Relaxed structures: La2Rh4AgSb3

In La2Rh4AgSb3, one La atom in 8 was replaced by Sr, Y or Ba. All runs used one cell of 40 atoms, in which the atoms and the lattice relaxed.

La2Rh4AgSb3 (P-4m2), relaxed in r2SCAN:
{"group": "P-4m2", "cell": {"a": 4.398, "c": 10.996}, "sites": [["Ag", "1c", 0.5, 0.5, 0.5], ["La", "2g", 0, 0.5, 0.2598], ["Rh", "1a", 0, 0, 0], ["Rh", "1b", 0.5, 0.5, 0], ["Rh", "2g", 0, 0.5, 0.638], ["Sb", "1d", 0, 0, 0.5], ["Sb", "2g", 0, 0.5, 0.8683]]}

La2Rh4AgSb3 (P-4m2), relaxed in PBEsol:
{"group": "P-4m2", "cell": {"a": 4.337, "c": 11.006}, "sites": [["Ag", "1c", 0.5, 0.5, 0.5], ["La", "2g", 0, 0.5, 0.2609], ["Rh", "1a", 0, 0, 0], ["Rh", "1b", 0.5, 0.5, 0], ["Rh", "2g", 0, 0.5, 0.6392], ["Sb", "1d", 0, 0, 0.5], ["Sb", "2g", 0, 0.5, 0.8678]]}

La2Rh4AgSb3 (P-4m2), relaxed in r2SCAN+rVV10:
{"group": "P-4m2", "cell": {"a": 4.374, "c": 10.976}, "sites": [["Ag", "1c", 0.5, 0.5, 0.5], ["La", "2g", 0, 0.5, 0.2598], ["Rh", "1a", 0, 0, 0], ["Rh", "1b", 0.5, 0.5, 0], ["Rh", "2g", 0, 0.5, 0.6381], ["Sb", "1d", 0, 0, 0.5], ["Sb", "2g", 0, 0.5, 0.868]]}

La2Rh4AgSb3 (P-4m2), relaxed in HSE06:
{"group": "P-4m2", "cell": {"a": 4.362, "c": 11.016}, "sites": [["Ag", "1c", 0.5, 0.5, 0.5], ["La", "2g", 0, 0.5, 0.2596], ["Rh", "1a", 0, 0, 0], ["Rh", "1b", 0.5, 0.5, 0], ["Rh", "2g", 0, 0.5, 0.6396], ["Sb", "1d", 0, 0, 0.5], ["Sb", "2g", 0, 0.5, 0.8678]]}

Sr substituting for La in La2Rh4AgSb3 (P-4m2), 1 in 8, relaxed in r2SCAN:
40
Lattice="0 8.8128 0 -8.7962 0 0 4.3981 4.4064 10.9881" pbc="T T T"
Rh -4.398 0.002 0.001
Rh -6.592 2.203 0.001
Rh -2.204 2.203 0.001
Rh -4.398 4.405 0.001
Sb -6.596 4.413 1.45
Sb -2.2 4.413 1.45
Sb -6.596 8.806 1.45
Sb -2.2 8.806 1.45
Sr 0 2.203 2.812
La -4.398 2.203 2.861
La -4.398 6.61 2.868
La 0 6.61 2.859
Rh -6.57 4.435 3.986
Rh -2.226 4.435 3.986
Rh -6.57 8.784 3.986
Rh -2.226 8.784 3.986
Ag -2.187 2.203 5.468
Ag 2.187 2.203 5.468
Sb -4.398 4.409 5.512
Sb 0 4.406 5.481
Ag -2.193 6.61 5.515
Ag 2.193 6.61 5.515
Sb -4.398 8.81 5.512
Sb 0 8.813 5.481
Rh -4.398 6.61 7.021
Rh 0 6.61 7.021
Rh -4.398 11.016 6.991
Rh 0 11.016 7.019
La -2.19 4.4 8.129
La 2.19 4.4 8.129
La -2.19 8.82 8.129
La 2.19 8.82 8.129
Sb -4.398 6.61 9.549
Sb 0 6.61 9.548
Sb -4.398 11.016 9.524
Sb 0 11.016 9.551
Rh -4.398 8.824 10.976
Rh -2.205 11.016 10.985
Rh 2.205 11.016 10.985
Rh -4.398 13.208 10.976

Sr substituting for La in La2Rh4AgSb3 (P-4m2), 1 in 8, relaxed in PBEsol:
40
Lattice="0 8.6919 0 -8.6714 0 0 4.3357 4.3459 11.0043" pbc="T T T"
Rh -4.336 0.005 0
Rh -6.495 2.173 0
Rh -2.177 2.173 0
Rh -4.336 4.341 0
Sb -6.502 4.352 1.455
Sb -2.17 4.352 1.455
Sb -6.502 8.686 1.455
Sb -2.17 8.686 1.455
Sr 0 2.173 2.822
La -4.336 2.173 2.883
La -4.336 6.519 2.877
La 0 6.519 2.882
Rh -6.478 4.376 3.978
Rh -2.193 4.376 3.978
Rh -6.478 8.662 3.978
Rh -2.193 8.662 3.978
Ag -2.155 2.173 5.476
Ag 2.155 2.173 5.476
Sb 0 4.342 5.491
Sb -4.336 4.352 5.522
Ag -2.168 6.519 5.523
Ag 2.168 6.519 5.523
Sb -4.336 8.686 5.522
Sb 0 8.696 5.491
Rh 0 6.519 7.034
Rh -4.336 10.865 7.011
Rh 0 10.865 7.047
Rh -4.336 6.519 7.053
La -2.159 4.338 8.131
La 2.159 4.338 8.131
La -2.159 8.7 8.131
La 2.159 8.7 8.131
Sb 0 6.519 9.547
Sb -4.336 10.865 9.53
Sb -4.336 6.519 9.566
Sb 0 10.865 9.565
Rh -4.336 8.705 10.994
Rh -2.177 10.865 11.003
Rh 2.177 10.865 11.003
Rh -4.336 13.025 10.994

Sr substituting for La in La2Rh4AgSb3 (P-4m2), 1 in 8, relaxed in r2SCAN+rVV10:
40
Lattice="0 8.7652 0 -8.7488 0 0 4.3744 4.3826 10.9702" pbc="T T T"
Rh -4.374 0.002 0
Rh -6.556 2.191 0
Rh -2.193 2.191 0
Rh -4.374 4.38 0
Rh -6.568 6.574 0
Rh -2.181 6.574 0
Sb -6.561 4.387 1.451
Sb -2.188 4.387 1.451
Sb -6.561 8.761 1.451
Sb -2.188 8.761 1.451
Sr 0 2.191 2.809
La -4.374 2.191 2.858
La -4.374 6.574 2.861
La 0 6.574 2.856
Rh -6.539 4.411 3.977
Rh -2.21 4.411 3.977
Rh -6.539 8.737 3.977
Rh -2.21 8.737 3.977
Ag -2.177 2.191 5.458
Ag 2.177 2.191 5.458
Sb -4.374 4.386 5.501
Sb 0 4.381 5.473
Ag -2.184 6.574 5.506
Ag 2.184 6.574 5.506
Sb -4.374 8.762 5.501
Sb 0 8.767 5.473
Rh -4.374 6.574 7.014
Rh 0 6.574 7.008
Rh -4.374 10.957 6.983
Rh 0 10.957 7.008
La -2.179 4.376 8.115
La 2.179 4.376 8.115
La -2.179 8.772 8.115
La 2.179 8.772 8.115
Sb -4.374 6.574 9.533
Sb 0 6.574 9.526
Sb -4.374 10.957 9.507
Sb 0 10.957 9.532
Rh -4.374 8.776 10.959
Rh -4.374 13.137 10.959

Sr substituting for La in La2Rh4AgSb3 (P-4m2), 1 in 8, relaxed in HSE06:
40
Lattice="0 8.746 0 -8.7307 0 0 4.3653 4.373 11.0024" pbc="T T T"
Rh -4.365 0.009 0
Rh -6.536 2.186 0
Rh -2.195 2.186 0
Rh -4.365 4.364 0
Sb -6.547 4.379 1.454
Sb -2.184 4.379 1.454
Sb -6.547 8.739 1.454
Sb -2.184 8.739 1.454
Sr 0 2.186 2.815
La -4.365 2.186 2.878
La -4.365 6.559 2.86
La 0 6.559 2.873
Rh -6.522 4.401 3.972
Rh -2.208 4.401 3.972
Rh -6.522 8.718 3.972
Rh -2.208 8.718 3.972
Ag -2.162 2.186 5.477
Ag 2.162 2.186 5.477
Sb -4.365 4.381 5.519
Sb 0 4.371 5.489
Ag -2.187 6.559 5.521
Ag 2.187 6.559 5.521
Sb -4.365 8.738 5.519
Sb 0 8.748 5.489
Rh 0 6.559 7.032
Rh -4.365 10.932 7.003
Rh -4.365 6.559 7.063
Rh 0 10.932 7.062
La -2.173 4.365 8.138
La 2.173 4.365 8.138
La -2.173 8.754 8.138
La 2.173 8.754 8.138
Sb 0 6.559 9.543
Sb -4.365 10.932 9.521
Sb -4.365 6.559 9.571
Sb 0 10.932 9.574
Rh -4.365 8.763 10.99
Rh -2.196 10.932 10.999
Rh 2.196 10.932 10.999
Rh -4.365 13.102 10.99

Y substituting for La in La2Rh4AgSb3 (P-4m2), 1 in 8, relaxed in r2SCAN:
40
Lattice="0 8.7583 0 -8.7509 0 0 4.3755 4.3791 11.0268" pbc="T T T"
Rh -4.375 0.01 0.019
Rh 0 0.012 0
Rh -4.375 4.369 0.019
Rh 0 4.367 0
Rh -6.574 6.569 0.025
Rh -2.177 6.569 0.025
Sb -6.58 4.359 1.464
Sb -2.171 4.359 1.464
Sb -6.58 8.778 1.464
Sb -2.171 8.778 1.464
La -4.375 6.569 2.843
La -4.375 2.19 2.875
Y 0 2.19 2.864
La 0 6.569 2.869
Rh -6.586 4.345 3.981
Rh -2.165 4.345 3.981
Rh -6.586 8.793 3.981
Rh -2.165 8.793 3.981
Sb -4.375 4.381 5.497
Sb 0 4.356 5.503
Ag -6.565 6.569 5.479
Ag -2.186 6.569 5.479
Sb -4.375 8.756 5.497
Sb 0 8.782 5.503
Ag -2.167 10.948 5.523
Ag 2.167 10.948 5.523
Rh -4.375 6.569 7.025
Rh 0 6.569 7.029
Rh -4.375 10.948 7.034
Rh 0 10.948 7.093
La -2.183 4.375 8.155
La 2.183 4.375 8.155
La -2.183 8.762 8.155
La 2.183 8.762 8.155
Sb -4.375 6.569 9.552
Sb 0 6.569 9.572
Sb -4.375 10.948 9.574
Sb 0 10.948 9.616
Rh -2.201 6.569 11.024
Rh 2.201 6.569 11.024

Y substituting for La in La2Rh4AgSb3 (P-4m2), 1 in 8, relaxed in PBEsol:
40
Lattice="0 8.6381 0 -8.628 0 0 4.314 4.3191 11.044" pbc="T T T"
Rh -4.314 0.014 0.018
Rh -4.314 4.305 0.018
Rh -6.485 6.479 0.024
Rh -2.143 6.479 0.024
Sb -6.486 4.301 1.47
Sb -2.142 4.301 1.47
Sb -6.486 8.656 1.47
Sb -2.142 8.656 1.47
La -4.314 2.16 2.896
Y 0 2.16 2.872
La -4.314 6.479 2.856
La 0 6.479 2.892
Rh -6.495 4.286 3.974
Rh -2.133 4.286 3.974
Rh -6.495 8.671 3.974
Rh -2.133 8.671 3.974
Sb -4.314 4.324 5.505
Sb 0 4.295 5.518
Ag -6.469 6.479 5.489
Ag -2.159 6.479 5.489
Sb -4.314 8.633 5.505
Sb 0 8.662 5.518
Ag -2.132 10.798 5.532
Ag 2.132 10.798 5.532
Rh 0 6.479 7.048
Rh -4.314 6.479 7.057
Rh -4.314 10.798 7.05
Rh 0 10.798 7.125
La -2.152 4.316 8.155
La 2.152 4.316 8.155
La -2.152 8.642 8.155
La 2.152 8.642 8.155
Sb -4.314 6.479 9.569
Sb 0 6.479 9.576
Sb -4.314 10.798 9.577
Sb 0 10.798 9.632
Rh -4.314 4.327 11.041
Rh -2.166 6.479 11.041
Rh 2.166 6.479 11.041
Rh -4.314 8.63 11.041

Y substituting for La in La2Rh4AgSb3 (P-4m2), 1 in 8, relaxed in r2SCAN+rVV10:
40
Lattice="0 8.7126 0 -8.7054 0 0 4.3527 4.3563 11.0068" pbc="T T T"
Rh -4.353 0.01 0.019
Rh 0 0.012 0
Rh -4.353 4.346 0.019
Rh 0 4.344 0
Rh -6.539 6.534 0.025
Rh -2.166 6.534 0.025
Sb -6.546 4.337 1.464
Sb -2.16 4.337 1.464
Sb -6.546 8.732 1.464
Sb -2.16 8.732 1.464
La -4.353 6.534 2.84
La -4.353 2.178 2.87
Y 0 2.178 2.854
La 0 6.534 2.864
Rh -6.552 4.322 3.972
Rh -2.153 4.322 3.972
Rh -6.552 8.747 3.972
Rh -2.153 8.747 3.972
Sb 0 4.333 5.494
Sb -4.353 4.358 5.487
Ag -6.531 6.534 5.469
Ag -2.174 6.534 5.469
Sb -4.353 8.711 5.487
Sb 0 8.736 5.494
Ag -2.156 10.891 5.514
Ag 2.156 10.891 5.514
Rh -4.353 6.534 7.013
Rh 0 6.534 7.018
Rh -4.353 10.891 7.023
Rh 0 10.891 7.081
La -2.172 4.353 8.14
La 2.172 4.353 8.14
La -2.172 8.716 8.14
La 2.172 8.716 8.14
Sb -4.353 6.534 9.531
Sb 0 6.534 9.551
Sb -4.353 10.891 9.554
Sb 0 10.891 9.595
Rh -2.189 6.534 11.004
Rh 2.189 6.534 11.004

Y substituting for La in La2Rh4AgSb3 (P-4m2), 1 in 8, relaxed in HSE06:
40
Lattice="0 8.6924 0 -8.6844 0 0 4.3422 4.3462 11.0408" pbc="T T T"
Rh -4.342 0.018 0.017
Rh 0 0.004 0
Rh -4.342 4.328 0.017
Rh 0 4.342 0
Rh -6.531 6.519 0.024
Rh -2.153 6.519 0.024
Sb -6.528 4.328 1.469
Sb -2.156 4.328 1.469
Sb -6.528 8.711 1.469
Sb -2.156 8.711 1.469
La -4.342 6.519 2.834
La -4.342 2.173 2.89
Y 0 2.173 2.85
La 0 6.519 2.879
Rh -6.537 4.31 3.969
Rh -2.147 4.31 3.969
Rh -6.537 8.729 3.969
Rh -2.147 8.729 3.969
Sb 0 4.32 5.511
Sb -4.342 4.353 5.504
Ag -6.505 6.519 5.485
Ag -2.18 6.519 5.485
Sb -4.342 8.685 5.504
Sb 0 8.719 5.511
Ag -2.141 10.866 5.533
Ag 2.141 10.866 5.533
Rh 0 6.519 7.038
Rh -4.342 10.866 7.042
Rh -4.342 6.519 7.068
Rh 0 10.866 7.136
La -2.166 4.341 8.168
La 2.166 4.341 8.168
La -2.166 8.697 8.168
La 2.166 8.697 8.168
Sb -4.342 6.519 9.577
Sb 0 6.519 9.565
Sb -4.342 10.866 9.567
Sb 0 10.866 9.64
Rh -2.176 6.519 11.039
Rh 2.176 6.519 11.039

Ba substituting for La in La2Rh4AgSb3 (P-4m2), 1 in 8, relaxed in r2SCAN:
40
Lattice="0 8.8367 0 -8.8272 0 0 4.4136 4.4184 10.989" pbc="T T T"
Sb -6.604 4.444 1.437
Sb -2.223 4.444 1.437
Sb -6.604 8.811 1.437
Sb -2.223 8.811 1.437
Ba 0 2.209 2.827
La -4.414 2.209 2.854
La -4.414 6.628 2.886
La 0 6.628 2.863
Rh -6.576 4.471 3.988
Rh -2.251 4.471 3.988
Rh -6.576 8.784 3.988
Rh -2.251 8.784 3.988
Ag -6.615 2.209 5.469
Ag -2.212 2.209 5.469
Sb -4.414 4.421 5.523
Sb 0 4.44 5.502
Ag -2.205 6.628 5.539
Ag 2.205 6.628 5.539
Sb -4.414 8.834 5.523
Sb 0 8.815 5.502
Rh -4.414 6.628 7.037
Rh 0 6.628 7.03
Rh -4.414 11.046 6.994
Rh 0 11.046 6.983
La -2.204 4.415 8.135
La 2.204 4.415 8.135
La -2.204 8.84 8.135
La 2.204 8.84 8.135
Sb 0 6.628 9.548
Sb -4.414 11.046 9.521
Sb 0 11.046 9.521
Sb -4.414 6.628 9.571
Rh 0 4.413 10.973
Rh -2.187 6.628 10.987
Rh 2.187 6.628 10.987
Rh 0 8.842 10.973
Rh -4.414 8.862 10.973
Rh -2.207 11.046 10.962
Rh 2.207 11.046 10.962
Rh -4.414 13.23 10.973

Ba substituting for La in La2Rh4AgSb3 (P-4m2), 1 in 8, relaxed in PBEsol:
40
Lattice="0 8.71 0 -8.7003 0 0 4.3502 4.355 11.0055" pbc="T T T"
Sb -6.511 4.377 1.444
Sb -2.19 4.377 1.444
Sb -6.511 8.688 1.444
Sb -2.19 8.688 1.444
Ba 0 2.177 2.842
La -4.35 2.177 2.875
La -4.35 6.532 2.898
La 0 6.532 2.881
Rh -6.481 4.408 3.98
Rh -2.219 4.408 3.98
Rh -6.481 8.657 3.98
Rh -2.219 8.657 3.98
Ag -6.519 2.177 5.477
Ag -2.181 2.177 5.477
Sb -4.35 4.359 5.533
Sb 0 4.373 5.504
Ag -2.176 6.532 5.547
Ag 2.176 6.532 5.547
Sb -4.35 8.706 5.533
Sb 0 8.692 5.504
Rh 0 6.532 7.048
Rh -4.35 10.887 7.019
Rh 0 10.887 7.007
Rh -4.35 6.532 7.064
La -2.171 4.351 8.136
La 2.171 4.351 8.136
La -2.171 8.714 8.136
La 2.171 8.714 8.136
Sb -4.35 10.887 9.532
Sb 0 10.887 9.532
Sb -4.35 6.532 9.583
Sb 0 6.532 9.553
Rh 0 4.351 10.99
Rh -2.156 6.532 11.004
Rh 2.156 6.532 11.004
Rh -4.35 8.734 10.993
Rh 0 8.714 10.99
Rh -2.175 10.887 10.982
Rh 2.175 10.887 10.982
Rh -4.35 13.041 10.993

Ba substituting for La in La2Rh4AgSb3 (P-4m2), 1 in 8, relaxed in r2SCAN+rVV10:
40
Lattice="0 8.7848 0 -8.7769 0 0 4.3884 4.3924 10.9771" pbc="T T T"
Sb -6.567 4.416 1.438
Sb -2.209 4.416 1.438
Sb -6.567 8.762 1.438
Sb -2.209 8.762 1.438
Ba 0 2.196 2.828
La -4.388 2.196 2.855
La -4.388 6.589 2.883
La 0 6.589 2.862
Rh -6.539 4.446 3.979
Rh -2.238 4.446 3.979
Rh -6.539 8.731 3.979
Rh -2.238 8.731 3.979
Ag -6.577 2.196 5.462
Ag -2.2 2.196 5.462
Sb -4.388 4.395 5.517
Sb 0 4.413 5.494
Ag -2.192 6.589 5.534
Ag 2.192 6.589 5.534
Sb -4.388 8.783 5.517
Sb 0 8.764 5.494
Rh -4.388 6.589 7.032
Rh 0 6.589 7.026
Rh -4.388 10.981 6.991
Rh 0 10.981 6.979
La -2.191 4.389 8.124
La 2.191 4.389 8.124
La -2.191 8.789 8.124
La 2.191 8.789 8.124
Sb 0 6.589 9.535
Sb -4.388 10.981 9.509
Sb 0 10.981 9.509
Sb -4.388 6.589 9.556
Rh 0 4.387 10.963
Rh -2.176 6.589 10.974
Rh 2.176 6.589 10.974
Rh -4.388 8.808 10.961
Rh 0 8.79 10.963
Rh -2.195 10.981 10.956
Rh 2.195 10.981 10.956
Rh -4.388 13.154 10.961

Ba substituting for La in La2Rh4AgSb3 (P-4m2), 1 in 8, relaxed in HSE06:
40
Lattice="0 8.7601 0 -8.7548 0 0 4.3774 4.38 11.0182" pbc="T T T"
Sb -6.552 4.403 1.444
Sb -2.203 4.403 1.444
Sb -6.552 8.737 1.444
Sb -2.203 8.737 1.444
Ba 0 2.19 2.841
La -4.377 2.19 2.872
La -4.377 6.57 2.887
La 0 6.57 2.88
Rh -6.522 4.432 3.976
Rh -2.233 4.432 3.976
Rh -6.522 8.708 3.976
Rh -2.233 8.708 3.976
Ag -6.568 2.19 5.486
Ag -2.187 2.19 5.486
Sb -4.377 4.385 5.537
Sb 0 4.4 5.517
Sb 0 8.741 5.517
Sb -4.377 8.755 5.537
Ag -2.191 6.57 5.552
Ag 2.191 6.57 5.552
Rh -4.377 10.95 7.023
Rh 0 10.95 7.036
Rh -4.377 6.57 7.081
Rh 0 6.57 7.06
La -2.184 4.377 8.154
La 2.184 4.377 8.154
La -2.184 8.763 8.154
La 2.184 8.763 8.154
Sb -4.377 10.95 9.535
Sb -4.377 6.57 9.596
Sb 0 6.57 9.561
Sb 0 10.95 9.555
Rh 0 4.38 11.005
Rh -2.167 6.57 11.014
Rh 2.167 6.57 11.014
Rh -4.377 8.787 11.002
Rh 0 8.76 11.005
Rh -2.194 10.95 10.994
Rh 2.194 10.95 10.994
Rh -4.377 13.113 11.002
